Relaxed structures: Sc2Si2O7

Shear strain was applied to Sc2Si2O7 between [001] and [110]. The strain is the decrease of the right angle between them, in hundredths of a radian. Indices refer to the conventional cell of the ordered crystal (Fd-3m). Only the atoms relaxed in the strained cells.

Sc2Si2O7 (Fd-3m), +2.25% shear strain between [001] and [110], relaxed in r2SCAN (VASP):
{"group": "C2/m", "cell": {"a": 11.266, "b": 6.574, "c": 6.574, "beta": 124.4}, "sites": [["O", "4i", 0.0738, 0.5, 0.3234], ["O", "4i", 0.125, 0, 0.3723], ["O", "4i", 0.1764, 0, 0.9275], ["O", "8j", 0.1246, 0.3017, 0.0725], ["O", "8j", 0.1253, 0.3008, 0.6758], ["Sc", "2a", 0, 0, 0], ["Sc", "2c", 0, 0, 0.5], ["Sc", "4f", 0.25, 0.25, 0.5], ["Si", "2b", 0, 0.5, 0], ["Si", "2d", 0, 0.5, 0.5], ["Si", "4e", 0.25, 0.25, 0]]}

Sc2Si2O7 (Fd-3m), +2.25% shear strain between [001] and [110], relaxed in PBEsol (VASP):
{"group": "C2/m", "cell": {"a": 11.26, "b": 6.57, "c": 6.571, "beta": 124.4}, "sites": [["O", "4i", 0.0748, 0.5, 0.3243], ["O", "4i", 0.125, 0, 0.3724], ["O", "4i", 0.1754, 0, 0.9264], ["O", "8j", 0.1246, 0.3006, 0.0736], ["O", "8j", 0.1253, 0.2999, 0.675], ["Sc", "2a", 0, 0, 0], ["Sc", "2c", 0, 0, 0.5], ["Sc", "4f", 0.25, 0.25, 0.5], ["Si", "2b", 0, 0.5, 0], ["Si", "2d", 0, 0.5, 0.5], ["Si", "4e", 0.25, 0.25, 0]]}

Sc2Si2O7 (Fd-3m), +4.5% shear strain between [001] and [110], relaxed in r2SCAN (VASP):
{"group": "C2/m", "cell": {"a": 11.145, "b": 6.574, "c": 6.576, "beta": 123.54}, "sites": [["O", "4i", 0.0742, 0.5, 0.3232], ["O", "4i", 0.125, 0, 0.3696], ["O", "4i", 0.1767, 0, 0.9289], ["O", "8j", 0.124, 0.302, 0.0712], ["O", "8j", 0.1255, 0.3002, 0.6753], ["Sc", "2a", 0, 0, 0], ["Sc", "2c", 0, 0, 0.5], ["Sc", "4f", 0.25, 0.25, 0.5], ["Si", "2b", 0, 0.5, 0], ["Si", "2d", 0, 0.5, 0.5], ["Si", "4e", 0.25, 0.25, 0]]}

Sc2Si2O7 (Fd-3m), +4.5% shear strain between [001] and [110], relaxed in PBEsol (VASP):
{"group": "C2/m", "cell": {"a": 11.139, "b": 6.57, "c": 6.572, "beta": 123.54}, "sites": [["O", "4i", 0.0751, 0.5, 0.324], ["O", "4i", 0.1251, 0, 0.3698], ["O", "4i", 0.1757, 0, 0.9277], ["O", "8j", 0.124, 0.3009, 0.0725], ["O", "8j", 0.1255, 0.2994, 0.6747], ["Sc", "2a", 0, 0, 0], ["Sc", "2c", 0, 0, 0.5], ["Sc", "4f", 0.25, 0.25, 0.5], ["Si", "2b", 0, 0.5, 0], ["Si", "2d", 0, 0.5, 0.5], ["Si", "4e", 0.25, 0.25, 0]]}

Sc2Si2O7 (Fd-3m), +6.75% shear strain between [001] and [110], relaxed in r2SCAN (VASP):
{"group": "C2/m", "cell": {"a": 11.025, "b": 6.574, "c": 6.578, "beta": 122.67}, "sites": [["O", "4i", 0.0747, 0.5, 0.3233], ["O", "4i", 0.1251, 0, 0.367], ["O", "4i", 0.1772, 0, 0.9305], ["O", "8j", 0.1234, 0.3022, 0.0698], ["O", "8j", 0.1256, 0.2994, 0.6748], ["Sc", "2a", 0, 0, 0], ["Sc", "2c", 0, 0, 0.5], ["Sc", "4f", 0.25, 0.25, 0.5], ["Si", "2b", 0, 0.5, 0], ["Si", "2d", 0, 0.5, 0.5], ["Si", "4e", 0.25, 0.25, 0]]}

Sc2Si2O7 (Fd-3m), +6.75% shear strain between [001] and [110], relaxed in PBEsol (VASP):
{"group": "C2/m", "cell": {"a": 11.019, "b": 6.57, "c": 6.574, "beta": 122.67}, "sites": [["O", "4i", 0.0756, 0.5, 0.324], ["O", "4i", 0.1252, 0, 0.3672], ["O", "4i", 0.1762, 0, 0.9293], ["O", "8j", 0.1234, 0.301, 0.0714], ["O", "8j", 0.1256, 0.2987, 0.6743], ["Sc", "2a", 0, 0, 0], ["Sc", "2c", 0, 0, 0.5], ["Sc", "4f", 0.25, 0.25, 0.5], ["Si", "2b", 0, 0.5, 0], ["Si", "2d", 0, 0.5, 0.5], ["Si", "4e", 0.25, 0.25, 0]]}
